Relaxed structures: CuI

In CuI, one I atom in 16 was replaced by S, Se or Te. All runs used one cell of 32 atoms, in which the atoms and the lattice relaxed.

S substituting for I in CuI (F-43m), 1 in 16, relaxed in PBE (GPAW):
{"group": "I-43m", "cell": {"a": 12.111}, "sites": [["Cu", "8c", 0.1059, 0.1059, 0.1059], ["Cu", "24g", 0.1256, 0.3734, 0.3734], ["I", "6b", 0, 0, 0.5], ["I", "24g", 0.0021, 0.2469, 0.2469], ["S", "2a", 0, 0, 0]]}

Se substituting for I in CuI (F-43m), 1 in 16, relaxed in PBE (GPAW):
{"group": "I-43m", "cell": {"a": 12.147}, "sites": [["Cu", "8c", 0.1117, 0.1117, 0.1117], ["Cu", "24g", 0.1255, 0.3739, 0.3739], ["I", "6b", 0, 0, 0.5], ["I", "24g", 0.0014, 0.2482, 0.2482], ["Se", "2a", 0, 0, 0]]}

Te substituting for I in CuI (F-43m), 1 in 16, relaxed in PBE (GPAW):
{"group": "I-43m", "cell": {"a": 12.201}, "sites": [["Cu", "8c", 0.1184, 0.1184, 0.1184], ["Cu", "24g", 0.1252, 0.1252, 0.6257], ["I", "6b", 0, 0, 0.5], ["I", "24g", 0.0009, 0.25, 0.25], ["Te", "2a", 0, 0, 0]]}
